Relaxed structures from a DFT study of Se on O's site in ZnInGaO4 (R3m)

They can include metastable forms and reference structures, such as a clean host or a free molecule. Learned potentials proposed many of the starting structures, and made any amorphous part.

A periodic cell (Ga25In25O99SeZn25), relaxed in r2SCAN:
175
Lattice="-8.2766 -4.7785 8.5883 0 9.557 8.5883 -8.2766 4.7785 -8.5883" pbc="T T T"
Ga -9.93 3.821 -6.083
Ga -6.623 3.821 -6.083
O -8.276 4.776 -6.118
Ga -8.276 6.686 -6.083
O -9.925 3.828 -4.143
O -6.633 3.827 -4.142
O -8.28 6.676 -4.143
In -9.942 1.892 -3.12
In -6.614 1.892 -3.117
In -11.607 4.777 -3.113
In -4.949 4.776 -3.115
In -9.943 7.658 -3.113
In -6.613 7.658 -3.119
In -13.243 1.909 -3.026
In -3.313 1.909 -3.023
In -8.279 4.776 -3.026
In -8.277 10.509 -3.026
O -8.279 2.78 -2.097
O -10.007 5.773 -2.091
O -6.551 5.774 -2.096
O -11.571 2.873 -2.002
O -4.986 2.874 -1.998
O -8.277 8.579 -2.002
Zn -8.279 2.484 -0.168
Zn -10.253 5.915 -0.154
Zn -6.298 5.919 -0.165
Zn -11.562 2.877 -0.033
Zn -4.994 2.878 -0.027
Zn -8.277 8.568 -0.033
Se -8.273 4.769 0.282
O -13.231 1.916 0.534
O -3.324 1.916 0.534
O -8.277 10.495 0.533
O -9.964 1.823 0.552
O -6.593 1.821 0.551
O -11.678 4.788 0.551
O -4.877 4.792 0.551
O -9.989 7.713 0.551
O -6.565 7.711 0.552
Ga -11.587 -0.964 2.52
Ga -8.277 -0.965 2.529
Ga -4.967 -0.964 2.52
O -13.238 0.001 2.5
O -9.931 -0.02 2.518
O -6.622 -0.019 2.519
O -3.315 0.001 2.498
Ga -13.219 1.922 2.493
Ga -9.927 1.895 2.529
Ga -6.626 1.896 2.527
Ga -3.334 1.922 2.494
O -14.891 2.867 2.501
O -11.558 2.88 2.471
O -4.994 2.88 2.469
O -1.661 2.867 2.499
Ga -14.902 4.78 2.519
Ga -11.594 4.786 2.53
Ga -4.958 4.786 2.527
Ga -1.65 4.781 2.52
O -13.254 5.74 2.518
O -3.297 5.74 2.518
Ga -13.247 7.646 2.528
Ga -9.944 7.644 2.53
Ga -6.607 7.645 2.529
Ga -3.305 7.646 2.528
O -11.6 8.605 2.518
O -8.276 8.565 2.47
O -4.951 8.606 2.517
Ga -11.592 10.513 2.519
Ga -8.276 10.482 2.492
Ga -4.96 10.513 2.52
O -9.93 11.459 2.501
O -6.622 11.459 2.5
O -8.277 2.825 2.604
O -9.966 5.751 2.586
O -6.588 5.752 2.603
Ga -8.278 4.777 2.656
O -13.202 1.933 4.428
O -3.353 1.933 4.429
O -8.278 10.461 4.427
O -11.579 -0.973 4.467
O -8.278 -0.966 4.481
O -4.976 -0.973 4.466
O -9.947 1.899 4.488
O -6.609 1.9 4.485
O -14.907 4.792 4.465
O -11.602 4.77 4.488
O -8.279 4.777 4.539
O -4.953 4.769 4.485
O -1.648 4.791 4.466
O -13.249 7.646 4.48
O -3.306 7.647 4.48
O -9.935 7.658 4.488
O -6.621 7.66 4.488
O -11.606 10.509 4.465
O -4.949 10.509 4.466
In -8.278 -2.873 5.55
In -9.932 -0.006 5.545
In -6.623 -0.006 5.543
In -13.247 5.733 5.543
In -3.309 5.734 5.543
In -11.592 8.6 5.543
In -4.964 8.599 5.545
In -1.654 8.6 5.549
In -8.278 2.846 5.553
In -11.585 2.866 5.554
In -4.97 2.866 5.554
In -9.948 5.74 5.561
In -6.607 5.741 5.554
In -14.901 8.6 5.55
In -8.278 8.595 5.554
O -9.932 -1.914 6.61
O -6.623 -1.913 6.609
O -11.59 0.947 6.598
O -8.277 0.945 6.612
O -4.967 0.947 6.598
O -13.25 3.821 6.597
O -9.93 3.821 6.615
O -6.626 3.822 6.613
O -3.307 3.823 6.598
O -14.898 6.687 6.609
O -11.596 6.691 6.614
O -8.277 6.684 6.616
O -4.959 6.69 6.613
O -1.657 6.687 6.609
O -13.243 9.554 6.609
O -9.938 9.558 6.597
O -6.619 9.558 6.598
O -3.312 9.553 6.61
Zn -9.935 -1.914 8.576
Zn -6.619 -1.914 8.574
Zn -11.517 0.968 8.559
Zn -8.276 0.962 8.577
Zn -5.036 0.966 8.559
Zn -9.921 3.825 8.579
Zn -6.631 3.826 8.577
Zn -13.196 3.874 8.559
Zn -3.358 3.872 8.559
Zn -14.901 6.686 8.574
Zn -11.582 6.683 8.579
Zn -8.276 6.673 8.581
Zn -4.973 6.683 8.577
Zn -1.653 6.686 8.574
Zn -9.957 9.484 8.559
Zn -6.6 9.483 8.559
Zn -13.244 9.558 8.574
Zn -3.311 9.558 8.576
O -8.276 -2.866 9.129
O -9.909 -0.008 9.143
O -6.645 -0.009 9.143
O -11.576 2.871 9.141
O -8.276 2.866 9.147
O -4.978 2.87 9.14
O -9.932 5.731 9.146
O -6.622 5.73 9.148
O -13.238 5.754 9.143
O -3.316 5.754 9.143
O -14.896 8.597 9.129
O -11.606 8.582 9.143
O -8.279 8.584 9.141
O -4.95 8.582 9.143
O -1.658 8.596 9.129
O -8.276 0.96 11.093
Ga -8.276 2.866 11.119
O -9.928 3.822 11.099
O -6.623 3.821 11.1
Ga -9.93 5.731 11.119
Ga -6.621 5.731 11.119
O -11.581 6.684 11.091
O -8.276 6.682 11.099
O -4.971 6.684 11.093
O -8.277 2.863 13.068
O -9.935 5.733 13.068
O -6.62 5.733 13.069
O -8.277 4.775 15.199
Zn -8.277 4.777 17.164

A periodic cell (Ga25In25O99SeZn25, charge +2), relaxed in r2SCAN:
175
Lattice="-8.2766 -4.7785 8.5883 0 9.557 8.5883 -8.2766 4.7785 -8.5883" pbc="T T T"
Ga -9.92 3.81 -6.078
Ga -6.622 3.811 -6.081
Ga -8.271 6.726 -6.126
O -8.271 4.798 -6.03
O -8.271 6.804 -4.19
O -9.911 3.79 -4.116
O -6.632 3.797 -4.115
In -8.272 4.905 -3.27
In -6.56 1.915 -3.072
In -11.602 4.792 -3.106
In -4.941 4.794 -3.104
In -9.951 7.712 -3.119
In -6.595 7.71 -3.111
In -13.24 1.893 -3.023
In -9.974 1.92 -3.04
In -3.298 1.893 -3.026
In -8.272 10.534 -3.042
O -9.975 5.814 -2.143
O -6.569 5.809 -2.137
O -11.564 2.882 -1.973
O -4.983 2.877 -1.986
O -8.274 8.615 -2.011
O -8.281 3.209 -1.813
Se -8.289 4.3 -0.232
Zn -10.183 5.841 -0.195
Zn -6.384 5.824 -0.183
Zn -8.273 8.598 -0.054
Zn -14.885 2.869 -0.011
Zn -11.591 2.864 -0.004
Zn -4.95 2.861 -0.023
Zn -9.908 11.454 -0.018
Zn -8.264 2.026 0.258
O -13.238 1.89 0.542
O -3.307 1.89 0.543
O -11.641 4.784 0.539
O -4.911 4.773 0.539
O -9.926 7.627 0.538
O -6.625 7.621 0.536
O -10.063 1.701 0.59
O -6.467 1.701 0.593
O -8.262 10.489 0.555
O -9.796 5.633 2.373
O -6.741 5.632 2.375
Ga -11.604 -0.994 2.537
Ga -4.934 -1 2.539
O -13.248 -0.009 2.531
O -3.293 -0.011 2.529
Ga -13.231 1.912 2.497
Ga -3.311 1.911 2.497
O -8.265 2.828 2.456
O -14.877 2.881 2.477
O -11.559 2.873 2.465
O -4.979 2.872 2.484
O -1.665 2.88 2.481
Ga -14.88 4.791 2.511
Ga -11.555 4.776 2.51
Ga -4.987 4.772 2.514
Ga -1.663 4.789 2.51
O -13.209 5.729 2.521
O -3.335 5.727 2.513
Ga -13.221 7.637 2.525
Ga -9.895 7.593 2.511
Ga -6.644 7.593 2.508
Ga -3.321 7.635 2.525
O -11.542 8.562 2.525
O -8.27 8.603 2.54
O -4.997 8.561 2.512
Ga -11.562 10.476 2.53
Ga -8.271 10.514 2.524
Ga -4.974 10.477 2.52
O -9.916 11.452 2.52
O -6.622 11.452 2.537
Ga -8.266 -0.979 2.561
O -9.937 -0.054 2.574
O -6.597 -0.056 2.58
Ga -6.561 1.849 2.594
Ga -9.973 1.852 2.588
Ga -8.27 4.676 2.852
O -13.193 1.949 4.428
O -3.35 1.945 4.429
O -11.593 -0.987 4.484
O -8.271 -0.976 4.504
O -4.948 -0.99 4.486
O -9.9 1.922 4.503
O -6.645 1.919 4.509
O -14.886 4.819 4.452
O -11.512 4.802 4.458
O -5.027 4.808 4.464
O -1.662 4.825 4.451
O -9.908 7.566 4.465
O -6.628 7.57 4.463
O -3.308 7.65 4.469
O -13.234 7.652 4.47
O -11.577 10.497 4.48
O -4.952 10.487 4.471
O -8.274 10.588 4.547
O -8.269 4.738 4.669
In -4.969 2.88 5.545
In -13.225 5.748 5.517
In -3.317 5.749 5.525
In -14.891 8.601 5.546
In -11.58 8.587 5.516
In -8.271 8.587 5.512
In -4.958 8.585 5.521
In -1.649 8.598 5.549
In -8.269 -2.882 5.565
In -9.93 -0.022 5.553
In -6.611 -0.025 5.553
In -11.574 2.877 5.55
In -8.27 2.82 5.709
In -9.939 5.732 5.681
In -6.6 5.734 5.682
O -9.935 -1.926 6.615
O -6.607 -1.925 6.618
O -8.271 0.904 6.645
O -11.583 0.955 6.591
O -4.96 0.957 6.588
O -13.223 3.849 6.588
O -3.32 3.849 6.587
O -14.883 6.693 6.599
O -11.599 6.707 6.63
O -4.943 6.707 6.634
O -1.659 6.692 6.608
O -13.222 9.543 6.608
O -3.316 9.544 6.609
O -9.91 9.558 6.593
O -6.629 9.563 6.584
O -9.951 3.803 6.672
O -6.592 3.805 6.672
O -8.269 6.723 6.664
Zn -10.005 9.361 8.544
Zn -6.528 9.364 8.531
Zn -9.936 -1.912 8.573
Zn -8.273 0.946 8.613
Zn -11.542 0.961 8.557
Zn -5.009 0.967 8.55
Zn -13.24 3.825 8.558
Zn -9.94 3.812 8.641
Zn -6.604 3.814 8.64
Zn -3.307 3.827 8.553
Zn -11.617 6.637 8.599
Zn -4.918 6.635 8.603
Zn -14.903 6.682 8.557
Zn -8.268 6.677 8.638
Zn -13.26 9.541 8.569
Zn -3.278 9.538 8.571
O -8.273 -2.873 9.117
O -9.929 -0.004 9.14
O -6.615 0 9.14
O -11.609 2.858 9.147
O -8.271 2.862 9.147
O -14.911 8.586 9.149
O -1.629 8.586 9.149
O -4.934 2.861 9.151
O -13.272 5.708 9.151
O -9.936 5.736 9.152
O -6.601 5.736 9.153
O -3.269 5.702 9.156
O -11.643 8.54 9.165
O -4.898 8.539 9.166
O -8.264 8.621 9.164
O -8.271 0.951 11.08
Ga -8.272 2.861 11.118
O -9.937 3.81 11.081
O -6.606 3.81 11.083
Ga -9.932 5.722 11.126
Ga -6.608 5.722 11.127
O -4.938 6.649 11.104
O -11.598 6.654 11.102
O -8.269 6.675 11.085
O -8.272 2.875 13.059
O -9.923 5.727 13.069
O -6.616 5.728 13.068
O -8.27 4.768 15.197
Zn -8.273 4.774 17.151

A periodic cell (Ga25In25O99SeZn25, charge +4), relaxed in r2SCAN:
175
Lattice="-8.2766 -4.7785 8.5883 0 9.557 8.5883 -8.2766 4.7785 -8.5883" pbc="T T T"
Ga -9.9 3.823 -6.068
Ga -6.622 3.829 -6.065
Ga -8.254 6.719 -6.096
O -8.258 4.801 -6.002
O -9.897 3.827 -4.089
O -6.634 3.851 -4.074
O -8.255 6.791 -4.147
In -6.513 1.923 -3.19
In -8.284 4.899 -3.197
In -9.993 1.94 -3.117
In -11.598 4.812 -3.083
In -9.947 7.706 -3.088
In -13.252 1.896 -3.017
In -3.266 1.913 -3.021
In -4.945 4.8 -3.041
In -6.612 7.692 -3.047
In -8.273 10.532 -3.049
O -9.94 5.799 -2.07
O -11.575 2.884 -1.992
O -4.971 2.869 -2.009
O -6.664 5.742 -1.965
O -8.281 8.623 -1.989
O -8.327 3.018 -1.796
Zn -8.117 1.109 -0.701
Se -8.584 3.693 -0.116
Zn -10.139 5.799 -0.14
Zn -6.3 5.913 -0.089
Zn -5.014 2.798 -0.026
Zn -14.888 2.874 -0.002
Zn -11.668 2.929 -0.047
Zn -1.656 2.85 0.025
Zn -11.56 8.574 -0.032
Zn -8.286 8.622 -0.043
Zn -9.898 11.457 -0.029
O -9.648 2.311 0.338
O -6.594 1.677 0.514
O -4.948 4.73 0.544
O -13.211 1.892 0.555
O -3.325 1.884 0.552
O -11.654 4.804 0.569
O -9.892 7.602 0.559
O -6.633 7.681 0.568
O -8.257 10.505 0.594
O -9.924 0.114 2.294
O -11.505 2.836 2.428
O -9.805 5.649 2.4
O -6.723 5.681 2.353
Ga -8.247 -0.931 2.546
O -6.547 -0.068 2.506
Ga -13.218 1.912 2.531
Ga -6.619 1.866 2.492
Ga -3.312 1.91 2.511
O -5.003 2.849 2.463
O -14.857 2.869 2.49
O -1.654 2.865 2.488
O -8.259 2.956 2.491
Ga -14.882 4.782 2.531
Ga -11.562 4.771 2.533
Ga -4.987 4.754 2.526
Ga -1.656 4.779 2.524
O -3.339 5.717 2.496
Ga -13.227 7.631 2.533
Ga -9.895 7.601 2.531
Ga -6.628 7.64 2.538
Ga -3.316 7.636 2.536
O -4.982 8.586 2.523
Ga -11.54 10.451 2.534
Ga -8.266 10.521 2.536
Ga -4.956 10.499 2.53
Ga -4.873 -1.024 2.592
Ga -11.604 -0.945 2.568
O -13.251 0.006 2.558
O -3.263 -0.003 2.576
O -13.211 5.722 2.56
O -11.537 8.543 2.554
O -8.272 8.608 2.605
O -9.917 11.461 2.603
O -6.611 11.471 2.629
Ga -9.873 1.966 2.689
Ga -8.243 4.778 2.91
O -3.338 1.953 4.449
O -4.949 -0.986 4.507
O -11.533 -0.923 4.483
O -8.318 -0.918 4.462
O -13.211 1.941 4.489
O -6.675 1.91 4.46
O -14.896 4.792 4.473
O -11.509 4.781 4.481
O -5.034 4.809 4.465
O -1.66 4.812 4.46
O -13.252 7.647 4.478
O -9.919 7.602 4.523
O -6.593 7.598 4.502
O -3.297 7.642 4.475
O -11.565 10.447 4.518
O -4.902 10.466 4.483
O -9.891 1.92 4.562
O -8.266 10.569 4.56
O -8.259 4.787 4.718
In -6.619 -0.002 5.543
In -4.981 2.876 5.522
In -13.242 5.737 5.51
In -3.307 5.74 5.529
In -14.904 8.602 5.545
In -11.612 8.568 5.518
In -8.25 8.581 5.495
In -1.641 8.602 5.543
In -8.268 -2.859 5.565
In -11.578 2.882 5.609
In -4.928 8.588 5.552
In -9.923 -0.002 5.652
In -8.25 2.838 5.73
In -9.94 5.739 5.726
In -6.584 5.747 5.724
O -9.919 -1.923 6.64
O -6.619 -1.905 6.615
O -11.604 0.961 6.644
O -4.965 0.968 6.59
O -3.325 3.843 6.595
O -13.239 3.85 6.621
O -14.887 6.694 6.602
O -11.606 6.728 6.648
O -1.652 6.695 6.607
O -13.216 9.545 6.614
O -3.303 9.556 6.616
O -8.252 0.918 6.671
O -9.945 3.811 6.696
O -6.573 3.808 6.684
O -4.926 6.721 6.654
O -8.264 6.756 6.685
O -6.68 9.648 6.679
O -9.706 9.73 6.786
Zn -14.913 6.689 8.549
Zn -11.545 0.946 8.617
Zn -8.264 0.946 8.645
Zn -5.023 0.987 8.553
Zn -13.226 3.859 8.586
Zn -11.637 6.621 8.613
Zn -4.865 6.569 8.612
Zn -8.24 6.661 8.649
Zn -10.043 9.183 8.643
Zn -16.532 9.557 8.559
Zn -13.303 9.556 8.567
Zn -3.198 9.551 8.573
Zn -9.936 3.814 8.666
Zn -6.596 3.808 8.656
Zn -6.301 9.295 8.696
O -8.255 -2.881 9.138
O -8.204 8.664 9.11
O -9.922 -0.013 9.152
O -6.604 -0.005 9.16
O -11.615 2.859 9.159
O -8.266 2.867 9.157
O -4.923 2.863 9.168
O -13.288 5.735 9.177
O -6.573 5.743 9.163
O -3.216 5.668 9.175
O -9.939 5.761 9.151
O -4.726 8.448 9.215
O -11.703 8.54 9.185
O -14.91 8.579 9.17
O -1.588 8.571 9.171
O -8.264 6.723 11.041
O -8.269 0.952 11.089
Ga -8.271 2.866 11.123
O -9.936 3.83 11.075
O -6.605 3.821 11.088
Ga -9.926 5.743 11.129
Ga -6.6 5.731 11.137
O -11.587 6.698 11.119
O -4.907 6.622 11.155
O -8.275 2.877 13.059
O -9.905 5.745 13.066
O -6.632 5.743 13.073
O -8.268 4.779 15.198

A periodic cell (Ga25In25O99SeZn25, charge +1, atomic moments summing to 0.8 μB), relaxed in r2SCAN:
175
Lattice="-8.2766 -4.7785 8.5883 0 9.557 8.5883 -8.2766 4.7785 -8.5883" pbc="T T T"
Ga -9.931 3.82 -6.084
Ga -6.622 3.821 -6.074
O -8.277 4.776 -6.094
Ga -8.276 6.686 -6.083
O -9.928 3.814 -4.138
O -6.632 3.826 -4.125
O -8.269 6.685 -4.137
In -9.947 1.894 -3.095
In -6.612 1.895 -3.096
In -11.618 4.772 -3.134
In -8.292 4.783 -3.07
In -4.951 4.772 -3.094
In -9.945 7.669 -3.133
In -6.618 7.661 -3.094
In -13.246 1.9 -3.026
In -3.308 1.905 -3.027
In -8.272 10.515 -3.026
O -8.278 2.818 -2.054
O -10.019 5.78 -2.116
O -11.577 2.876 -2
O -4.981 2.871 -1.991
O -6.584 5.753 -2.049
O -8.283 8.582 -2
Zn -10.365 5.983 -0.23
Zn -8.309 2.481 -0.141
Zn -6.303 5.953 -0.138
Zn -11.587 2.864 -0.035
Zn -4.979 2.87 -0.026
Zn -8.277 8.598 -0.034
Se -8.355 4.821 0.267
O -13.238 1.91 0.545
O -3.322 1.915 0.541
O -11.669 4.786 0.547
O -9.983 7.711 0.547
O -8.276 10.506 0.544
O -9.981 1.825 0.559
O -6.615 1.859 0.551
O -4.921 4.793 0.552
O -6.574 7.728 0.559
Ga -11.587 -0.964 2.527
Ga -8.277 -0.962 2.532
Ga -4.967 -0.963 2.521
O -13.24 0 2.516
O -9.931 -0.014 2.524
O -6.622 -0.008 2.514
O -3.314 0 2.511
Ga -13.233 1.914 2.509
Ga -9.935 1.895 2.539
Ga -6.624 1.898 2.538
Ga -3.33 1.92 2.497
O -14.893 2.866 2.506
O -11.57 2.875 2.484
O -4.995 2.88 2.469
O -1.659 2.866 2.511
Ga -14.897 4.777 2.526
Ga -11.582 4.776 2.526
Ga -4.958 4.782 2.54
Ga -1.651 4.779 2.522
O -13.237 5.731 2.523
O -9.881 5.702 2.482
O -3.307 5.733 2.514
Ga -13.24 7.641 2.529
Ga -9.929 7.639 2.525
Ga -3.308 7.644 2.532
Ga -6.61 7.653 2.54
O -11.585 8.595 2.523
O -8.277 8.578 2.484
O -4.955 8.604 2.524
Ga -11.589 10.509 2.525
Ga -8.276 10.498 2.507
Ga -4.962 10.513 2.527
O -9.93 11.461 2.505
O -6.622 11.463 2.516
O -8.278 2.848 2.568
O -6.605 5.741 2.567
Ga -8.226 4.748 2.737
O -3.361 1.937 4.428
O -11.58 -0.971 4.474
O -8.278 -0.964 4.482
O -4.988 -0.977 4.466
O -13.22 1.926 4.453
O -9.934 1.908 4.492
O -6.624 1.909 4.491
O -14.899 4.789 4.47
O -11.56 4.787 4.475
O -4.969 4.775 4.492
O -1.651 4.802 4.467
O -13.244 7.642 4.478
O -9.929 7.611 4.475
O -6.622 7.643 4.492
O -3.308 7.644 4.482
O -11.601 10.503 4.469
O -8.282 10.479 4.45
O -4.952 10.509 4.474
O -8.27 4.771 4.593
In -8.277 -2.877 5.549
In -9.934 -0.009 5.549
In -6.628 -0.009 5.548
In -13.241 5.736 5.537
In -3.309 5.738 5.549
In -11.591 8.594 5.537
In -4.963 8.602 5.549
In -1.651 8.6 5.55
In -8.277 2.838 5.607
In -11.582 2.864 5.552
In -4.971 2.866 5.559
In -9.94 5.735 5.621
In -6.6 5.743 5.608
In -14.897 8.597 5.554
In -8.275 8.593 5.551
O -9.931 -1.915 6.611
O -6.622 -1.917 6.612
O -11.594 0.947 6.605
O -8.28 0.933 6.628
O -4.965 0.944 6.6
O -13.239 3.825 6.597
O -9.941 3.81 6.639
O -6.615 3.815 6.638
O -3.304 3.821 6.6
O -14.892 6.685 6.611
O -11.598 6.692 6.623
O -8.274 6.698 6.639
O -4.951 6.698 6.629
O -1.654 6.687 6.612
O -13.239 9.549 6.611
O -9.936 9.547 6.597
O -6.622 9.561 6.605
O -3.311 9.552 6.611
Zn -9.933 -1.918 8.574
Zn -6.622 -1.921 8.577
Zn -11.535 0.961 8.566
Zn -8.285 0.953 8.594
Zn -5.054 0.961 8.557
Zn -9.927 3.818 8.606
Zn -6.625 3.82 8.604
Zn -13.192 3.885 8.565
Zn -3.363 3.893 8.557
Zn -14.9 6.691 8.575
Zn -11.585 6.684 8.591
Zn -8.274 6.68 8.606
Zn -4.973 6.693 8.594
Zn -1.651 6.692 8.576
Zn -9.963 9.478 8.564
Zn -6.605 9.502 8.566
Zn -13.246 9.554 8.576
Zn -3.309 9.556 8.574
O -8.28 -2.869 9.135
O -9.926 -0.012 9.148
O -11.589 2.863 9.147
O -4.96 2.86 9.143
O -9.933 5.73 9.149
O -3.313 5.757 9.15
O -14.898 8.599 9.14
O -8.279 8.596 9.147
O -4.956 8.597 9.148
O -1.658 8.601 9.134
O -6.644 -0.014 9.15
O -8.275 2.86 9.152
O -6.618 5.73 9.152
O -13.242 5.757 9.152
O -11.609 8.583 9.152
O -8.273 0.953 11.092
Ga -8.273 2.863 11.123
O -9.929 3.817 11.096
O -6.616 3.817 11.093
Ga -9.93 5.73 11.122
Ga -6.618 5.729 11.123
O -11.582 6.684 11.098
O -8.274 6.685 11.096
O -4.966 6.684 11.092
O -8.274 2.864 13.069
O -9.932 5.73 13.068
O -6.62 5.728 13.068
O -8.274 4.773 15.2
Zn -8.276 4.776 17.163

A periodic cell (Ga25In25O99SeZn25, charge +3, atomic moments summing to 0.8 μB), relaxed in r2SCAN:
175
Lattice="-8.2766 -4.7785 8.5883 0 9.557 8.5883 -8.2766 4.7785 -8.5883" pbc="T T T"
Ga -9.925 3.816 -6.063
Ga -6.62 3.804 -6.077
Ga -8.283 6.726 -6.11
O -8.271 4.796 -5.956
O -8.283 6.818 -4.161
O -9.914 3.801 -4.075
O -6.614 3.775 -4.101
In -8.243 4.897 -3.334
In -9.999 1.901 -3.055
In -6.533 1.884 -3.104
In -11.61 4.778 -3.068
In -4.935 4.788 -3.081
In -9.939 7.716 -3.078
In -6.597 7.705 -3.075
In -13.265 1.896 -3.015
In -3.288 1.888 -3.027
In -8.279 10.539 -3.04
O -6.596 5.779 -2.112
O -11.571 2.879 -1.964
O -4.982 2.862 -1.989
O -9.914 5.771 -2.032
O -8.276 8.619 -1.99
O -8.295 3.196 -1.759
Se -8.442 4.301 -0.302
Zn -6.419 5.81 -0.153
Zn -10.359 5.961 -0.135
Zn -11.631 2.859 0.003
Zn -4.92 2.856 -0.033
Zn -1.663 2.863 -0.009
Zn -8.266 8.63 -0.036
Zn -9.913 11.477 -0.014
Zn -8.291 1.942 0.221
O -4.941 4.759 0.544
O -6.644 7.614 0.543
O -10.079 1.709 0.577
O -6.499 1.772 0.574
O -13.258 1.883 0.559
O -3.308 1.886 0.565
O -11.691 4.781 0.55
O -9.937 7.684 0.555
O -8.273 10.512 0.572
O -9.819 5.652 2.339
O -8.279 2.882 2.388
O -6.745 5.633 2.371
Ga -11.61 -0.99 2.547
O -13.255 -0.012 2.544
Ga -13.246 1.907 2.518
Ga -3.305 1.904 2.525
O -14.892 2.874 2.492
O -11.575 2.874 2.465
O -4.969 2.861 2.522
O -1.672 2.877 2.502
Ga -14.899 4.784 2.529
Ga -11.581 4.776 2.532
Ga -4.99 4.767 2.527
Ga -1.669 4.786 2.524
O -13.231 5.732 2.529
O -3.343 5.72 2.514
Ga -13.234 7.642 2.533
Ga -9.911 7.625 2.533
Ga -6.651 7.596 2.521
Ga -3.325 7.631 2.528
O -11.561 8.583 2.531
O -5.004 8.554 2.506
Ga -11.581 10.501 2.539
Ga -8.275 10.523 2.533
Ga -4.972 10.471 2.518
Ga -8.275 -0.963 2.557
Ga -4.947 -0.978 2.554
O -9.947 -0.037 2.569
O -6.608 -0.021 2.552
O -3.294 -0.01 2.561
Ga -9.981 1.868 2.589
Ga -6.579 1.879 2.594
O -8.275 8.613 2.55
O -6.619 11.448 2.559
O -9.924 11.463 2.556
Ga -8.288 4.715 2.863
O -11.59 -0.986 4.49
O -8.272 -0.966 4.498
O -4.965 -0.975 4.499
O -13.208 1.943 4.451
O -9.895 1.937 4.498
O -6.665 1.933 4.508
O -3.311 1.922 4.484
O -14.896 4.808 4.469
O -11.518 4.803 4.467
O -5.032 4.806 4.477
O -1.671 4.819 4.468
O -9.921 7.569 4.474
O -6.635 7.569 4.474
O -3.312 7.643 4.471
O -13.245 7.651 4.476
O -11.605 10.502 4.487
O -4.932 10.464 4.467
O -8.28 10.591 4.56
O -8.286 4.748 4.675
In -4.973 2.88 5.55
In -13.237 5.748 5.528
In -3.318 5.748 5.536
In -14.903 8.603 5.546
In -11.599 8.587 5.523
In -8.277 8.586 5.523
In -4.955 8.574 5.531
In -1.653 8.598 5.544
In -8.276 -2.876 5.565
In -9.929 -0.018 5.552
In -6.625 -0.016 5.565
In -11.579 2.877 5.56
In -8.279 2.829 5.727
In -9.952 5.737 5.702
In -6.608 5.735 5.695
O -9.936 -1.921 6.62
O -6.621 -1.918 6.63
O -11.581 0.955 6.6
O -4.963 0.963 6.602
O -13.227 3.848 6.603
O -3.317 3.839 6.607
O -14.893 6.695 6.606
O -11.613 6.71 6.638
O -4.946 6.704 6.645
O -1.663 6.695 6.616
O -13.238 9.546 6.615
O -3.315 9.541 6.615
O -9.922 9.558 6.592
O -6.631 9.567 6.591
O -8.279 0.909 6.653
O -9.961 3.805 6.68
O -6.596 3.805 6.679
O -8.278 6.727 6.672
Zn -10.033 9.346 8.535
Zn -6.521 9.384 8.538
Zn -6.627 -1.917 8.592
Zn -8.297 0.946 8.622
Zn -11.554 0.956 8.568
Zn -5.069 0.981 8.564
Zn -13.248 3.818 8.574
Zn -6.615 3.822 8.648
Zn -3.334 3.882 8.572
Zn -11.628 6.636 8.607
Zn -14.907 6.686 8.559
Zn -8.275 6.688 8.646
Zn -4.933 6.663 8.614
Zn -13.278 9.54 8.574
Zn -3.271 9.544 8.574
Zn -9.948 3.813 8.65
O -8.287 -2.887 9.138
O -9.945 -0.013 9.152
O -6.643 -0.007 9.154
O -11.615 2.851 9.151
O -8.278 2.861 9.15
O -4.936 2.869 9.156
O -13.283 5.707 9.155
O -9.943 5.741 9.151
O -6.606 5.746 9.156
O -3.277 5.742 9.171
O -11.66 8.542 9.173
O -14.929 8.587 9.164
O -4.9 8.567 9.178
O -1.625 8.602 9.173
O -8.272 8.655 9.154
O -8.284 0.952 11.093
Ga -8.28 2.863 11.121
O -9.945 3.814 11.08
O -6.616 3.818 11.083
Ga -9.937 5.728 11.125
Ga -6.618 5.731 11.129
O -11.603 6.658 11.102
O -8.277 6.692 11.073
O -4.955 6.673 11.111
O -8.279 2.876 13.06
O -9.921 5.728 13.066
O -6.63 5.733 13.069
O -8.279 4.771 15.197
Zn -8.276 4.775 17.14
